Cu2HPTe4 (P1)

Cu2HPTe4 was derived from Ag2HPS4 (P1) by replacing Ag by Cu, then replacing S by Te.

How was it computed?
VASP relaxed the cell in PBEsol, with PBE PAW potentials (H, P, Cu, Te), a 520 eV cutoff, Gaussian smearing of 0.1 eV. A copy was also relaxed with the machine-learned potential SevenNet-0.

Computing times, on virtual CPUs of a shared Intel Xeon server
Method | k-points | One run
PBEsol (VASP) | 8×7×7 | 3.8 min on 4 CPUs
r2SCAN (VASP) | 8×7×7 | 6.3 min on 12 CPUs
HSE06 (VASP) | 8×6×6 | 51 min on 16 CPUs
SevenNet-0 | n/a | under 1 s on 1 CPU
One run is the wall time to compute the 8-atom cell from scratch, at fixed geometry with those k-points, plus any analysis of its bands, orbitals and charges, which differs between methods. HSE06 (VASP) takes its exact exchange from every second k-point along each axis.

The formation energy's elemental references include orthorhombic P. The density of states is a broadened average over interpolated bands, and can be 20% or more from the value at the Fermi level itself.

Where are the atoms?
The crystal is triclinic (P1). Its primitive cell in POSCAR format:
Cu2HPTe4
1.0
5.6366 0.1661 0.0342
-0.3015 5.7805 -0.1205
-2.6923 -2.9418 5.8035
H P Te Cu
1 1 4 2
Direct
0.4236 0.4318 0.7649
0.7326 0.2479 0.4597
0.1329 0.1613 0.7391
0.3734 0.8469 0.1895
0.6068 0.6456 0.7169
0.8206 0.3852 0.1973
0.008 0.0261 0.9989
0.223 0.7626 0.4576

What does the calculation predict?
Method | Formation energy (eV/atom) | Volume per atom (Å³) | Bulk modulus (GPa) | Density of states at E_F (states/eV per atom)
PBEsol | 0.099 | 23.50 | n/a | 0.09
SevenNet-0 | 0.042 | 25.02 | 30 | n/a

It has no band gap in PBEsol, and the states at the Fermi level are mainly Te p and Cu d.

What is known of its stability?
At 0 K, SevenNet-0 finds no imaginary vibration in a supercell of 64 atoms. Local-orbital LDA in the program SIESTA relaxes the crystal into a higher symmetry, or very nearly so. In PBEsol it is unstable against its elements.